Relaxed structures: Co3Ni

A uniaxial stress strained Co3Ni along [110]. Positive strain is tensile. The atoms and the rest of the lattice relaxed, so that the only stress is the imposed one.

Co3Ni (I4/mmm), spin-polarized, relaxed in r2SCAN (VASP):
{"group": "I4/mmm", "cell": {"a": 3.507, "c": 13.881}, "sites": [["Co", "4c", 0, 0.5, 0], ["Co", "4d", 0, 0.5, 0.25], ["Co", "4e", 0, 0, 0.1253], ["Ni", "4e", 0, 0, 0.3743]]}

Co3Ni (I4/mmm), spin-polarized, relaxed in PBEsol (GPAW):
{"group": "I4/mmm", "cell": {"a": 3.481, "c": 13.829}, "sites": [["Co", "4c", 0, 0.5, 0], ["Co", "4d", 0, 0.5, 0.25], ["Co", "4e", 0, 0, 0.126], ["Ni", "4e", 0, 0, 0.3751]]}

Co3Ni (I4/mmm), -1% uniaxial strain along [110], spin-polarized, relaxed in r2SCAN (VASP):
{"group": "Fmmm", "cell": {"a": 4.91, "b": 4.951, "c": 13.984}, "sites": [["Co", "8e", 0.25, 0.25, 0], ["Co", "8f", 0.25, 0.25, 0.25], ["Co", "8i", 0, 0, 0.3747], ["Ni", "8i", 0, 0, 0.1257]]}

Co3Ni (I4/mmm), -1% uniaxial strain along [110], spin-polarized, relaxed in PBEsol (GPAW):
{"group": "Fmmm", "cell": {"a": 4.874, "b": 4.922, "c": 13.909}, "sites": [["Co", "8e", 0.25, 0.25, 0], ["Co", "8f", 0.25, 0.25, 0.25], ["Co", "8i", 0, 0, 0.3741], ["Ni", "8i", 0, 0, 0.1249]]}

Co3Ni (I4/mmm), +2% uniaxial strain along [110], spin-polarized, relaxed in r2SCAN (VASP):
{"group": "Fmmm", "cell": {"a": 4.979, "b": 5.059, "c": 13.668}, "sites": [["Co", "8e", 0.25, 0.25, 0], ["Co", "8f", 0.25, 0.25, 0.25], ["Co", "8i", 0, 0, 0.1252], ["Ni", "8i", 0, 0, 0.3745]]}

Co3Ni (I4/mmm), +2% uniaxial strain along [110], spin-polarized, relaxed in PBEsol (GPAW):
{"group": "Fmmm", "cell": {"a": 4.926, "b": 5.022, "c": 13.667}, "sites": [["Co", "8e", 0.25, 0.25, 0], ["Co", "8f", 0.25, 0.25, 0.25], ["Co", "8i", 0, 0, 0.126], ["Ni", "8i", 0, 0, 0.3751]]}

Co3Ni (I4/mmm), +2% uniaxial strain along [110], other dimensions held, spin-polarized, relaxed in r2SCAN (VASP):
{"group": "Fmmm", "cell": {"a": 4.96, "b": 5.059, "c": 13.883}, "sites": [["Co", "8e", 0.25, 0.25, 0], ["Co", "8f", 0.25, 0.25, 0.25], ["Co", "8i", 0, 0, 0.1252], ["Ni", "8i", 0, 0, 0.3744]]}

Co3Ni (I4/mmm), +2% uniaxial strain along [110], other dimensions held, spin-polarized, relaxed in PBEsol (GPAW):
{"group": "Fmmm", "cell": {"a": 4.924, "b": 5.022, "c": 13.828}, "sites": [["Co", "8e", 0.25, 0.25, 0], ["Co", "8f", 0.25, 0.25, 0.25], ["Co", "8i", 0, 0, 0.126], ["Ni", "8i", 0, 0, 0.3751]]}
